Crystal record: MgLiAgTiSe4 (I-4)

This crystal was built from MgAg2TiSe4 (I-4) by replacing 50% of the Ag by Li in an ordered pattern.

Our DFT code relaxed the cell in r2SCAN, with our DFT code's soft PAW datasets, plane waves to 500 eV, Gaussian smearing of 0.02 eV. That geometry also served for G0W0@r2SCAN (VASP). A copy was also relaxed with PBEsol (our DFT code).

Computing times, on virtual CPUs of a shared AMD EPYC server
Method | k-points | One run
r2SCAN (our DFT code) | 6×6×6 | 90 s on 1 CPU
PBEsol (our DFT code) | 6×6×6 | 46 s on 1 CPU
r2SCAN+D3(BJ)-ATM (our DFT code) | 6×6×6 | 95 s on 1 CPU
HSE06 (VASP) | 3×3×3 | not given
HISS (our DFT code) | 3×3×3 | 2.5 min on 1 CPU
G0W0@r2SCAN (VASP) | 4×4×4 | not given
evGW0@r2SCAN (VASP) | 2×2×2 | not given
PBEsol+DMFT (w2dynamics) | 6×6×6 | not given
One run is the wall time to compute the 8-atom cell from scratch, at fixed geometry with those k-points, plus any analysis of its bands, orbitals and charges, which differs between methods. Semilocal runs correct the energies, forces and stresses of HSE06 (VASP) and HISS (our DFT code) for a coarse k-mesh, and a single run's time leaves them out. DMFT's k-points and times are for primitive cells, which can have fewer atoms, and one run covers its bands and all the iterations of its loop.

The G0W0@r2SCAN gap is rough, as its basis and k-mesh aren't fully converged.

The crystal is tetragonal (I-4). Its primitive cell in fractional coordinates:
a, b, c = 7.086, 7.086, 7.086 Å; α, β, γ = 130.1°, 130.1°, 73.24°
Mg 0.5 0.5 0
Ti 0.75 0.25 0.5
Se 0.3956 0.8976 0.0388
Se 0.1024 0.1412 0.498
Se 0.8588 0.3569 0.9612
Se 0.6431 0.6044 0.502
Li 0 0 0
Ag 0.25 0.75 0.5

Band gap (eV): r2SCAN gives 1.50, G0W0@r2SCAN gives 2.60, PBEsol gives 1.18
Formation energy (eV/atom): r2SCAN gives −1.103, PBEsol gives −0.887
Volume per atom (Å³): r2SCAN gives 25.40, PBEsol gives 24.71
Mean static permittivity: r2SCAN gives 9.5, PBEsol gives 10.7
Bulk modulus (GPa): PBEsol gives 42
Harmonic-mean electron mass (m_e): r2SCAN gives 0.887, PBEsol gives 0.784

In r2SCAN the gap is indirect; the valence edge is mainly Se p and Ag d; the conduction edge is mainly Ti d. The self-consistent evGW0@r2SCAN in the program VASP gives a band gap of 2.95 eV. Local-orbital vdW-DF in the program SIESTA disagrees on the volume per atom, giving 27.62 Å³. Dynamical mean-field theory (PBEsol+DMFT in w2dynamics; U = 3.7 eV and J = 0.57 eV on Ti d; a static U of 3 eV on Se p) describes the paramagnet at 600 K. Such results depend on U and J, and a gap is typically 0.6 eV off. The paramagnet is an insulator, whose states are 5% Ti d just below the gap and 79% just above. It has a gap of about 1.3 eV and no large unscreened d moment.

At 0 K, r2SCAN finds no imaginary vibration at the zone centre.